Relaxed structures: ZnNbF6

In ZnNbF6, every Nb atom was replaced by V, Ta or W. Each began in the structure of ZnNbF6, and the atoms and the lattice relaxed within its symmetry.

ZnNbF6 (P312), relaxed in LDA (GPAW):
{"group": "P312", "cell": {"a": 4.826, "c": 4.705}, "sites": [["F", "6l", 0.0134, 0.3374, 0.2526], ["Nb", "1d", "1/3", "2/3", 0.5], ["Zn", "1a", 0, 0, 0]]}

ZnNbF6 (P312), relaxed in MS-PBEl (VASP):
{"group": "P312", "cell": {"a": 5.075, "c": 4.859}, "sites": [["F", "6l", 0.0308, 0.3414, 0.2541], ["Nb", "1d", "1/3", "2/3", 0.5], ["Zn", "1a", 0, 0, 0]]}

ZnNbF6 (P312), relaxed in r2SCAN+rVV10 (our DFT code):
{"group": "P312", "cell": {"a": 4.908, "c": 4.784}, "sites": [["F", "6l", 0.0155, 0.3373, 0.2523], ["Nb", "1d", "1/3", "2/3", 0.5], ["Zn", "1a", 0, 0, 0]]}

ZnVF6 (P312), spin-polarized, relaxed in PBEsol (our DFT code):
{"group": "P312", "cell": {"a": 4.859, "c": 4.564}, "sites": [["F", "6l", 0.0321, 0.3529, 0.2623], ["V", "1d", "1/3", "2/3", 0.5], ["Zn", "1a", 0, 0, 0]]}

ZnVF6 (P312), spin-polarized, relaxed in r2SCAN+rVV10 (our DFT code):
{"group": "P312", "cell": {"a": 4.794, "c": 4.552}, "sites": [["F", "6l", 0.025, 0.3515, 0.2619], ["V", "1d", "1/3", "2/3", 0.5], ["Zn", "1a", 0, 0, 0]]}

ZnTaF6 (P312), relaxed in PBEsol (our DFT code):
{"group": "P312", "cell": {"a": 4.982, "c": 4.821}, "sites": [["F", "6l", 0.0227, 0.3426, 0.2548], ["Ta", "1d", "1/3", "2/3", 0.5], ["Zn", "1a", 0, 0, 0]]}

ZnTaF6 (P312), relaxed in r2SCAN+rVV10 (our DFT code):
{"group": "P312", "cell": {"a": 4.901, "c": 4.792}, "sites": [["F", "6l", 0.0146, 0.3382, 0.2526], ["Ta", "1d", "1/3", "2/3", 0.5], ["Zn", "1a", 0, 0, 0]]}

ZnWF6 (P312), relaxed in PBEsol (our DFT code):
{"group": "P312", "cell": {"a": 4.918, "c": 4.784}, "sites": [["F", "6l", 0.0184, 0.3428, 0.2537], ["W", "1d", "1/3", "2/3", 0.5], ["Zn", "1a", 0, 0, 0]]}

ZnWF6 (P312), relaxed in LDA (GPAW):
{"group": "P312", "cell": {"a": 4.767, "c": 4.722}, "sites": [["F", "6l", 0.0092, 0.3401, 0.2523], ["W", "1d", "1/3", "2/3", 0.5], ["Zn", "1a", 0, 0, 0]]}

ZnWF6 (P312), relaxed in MS-PBEl (VASP):
{"group": "P312", "cell": {"a": 5.024, "c": 4.844}, "sites": [["F", "6l", 0.0248, 0.3437, 0.2543], ["W", "1d", "1/3", "2/3", 0.5], ["Zn", "1a", 0, 0, 0]]}

ZnWF6 (P312), relaxed in r2SCAN+rVV10 (our DFT code):
{"group": "P312", "cell": {"a": 4.845, "c": 4.782}, "sites": [["F", "6l", 0.0121, 0.3408, 0.2521], ["W", "1d", "1/3", "2/3", 0.5], ["Zn", "1a", 0, 0, 0]]}

ZnVF6 (P312), held on the lattice of ZnNbF6, spin-polarized, relaxed in r2SCAN (our DFT code):
{"group": "P312", "cell": {"a": 4.958, "c": 4.797}, "sites": [["F", "6l", 0.0504, 0.3471, 0.2701], ["V", "1d", "1/3", "2/3", 0.5], ["Zn", "1a", 0, 0, 0]]}

ZnVF6 (P312), held on the lattice of ZnNbF6, spin-polarized, relaxed in PBEsol (our DFT code):
{"group": "P312", "cell": {"a": 4.989, "c": 4.777}, "sites": [["F", "6l", 0.053, 0.3523, 0.2664], ["V", "1d", "1/3", "2/3", 0.5], ["Zn", "1a", 0, 0, 0]]}

ZnVF6 (P312), held on the lattice of ZnNbF6, spin-polarized, relaxed in r2SCAN+rVV10 (our DFT code):
{"group": "P312", "cell": {"a": 4.908, "c": 4.784}, "sites": [["F", "6l", 0.0442, 0.3464, 0.2702], ["V", "1d", "1/3", "2/3", 0.5], ["Zn", "1a", 0, 0, 0]]}
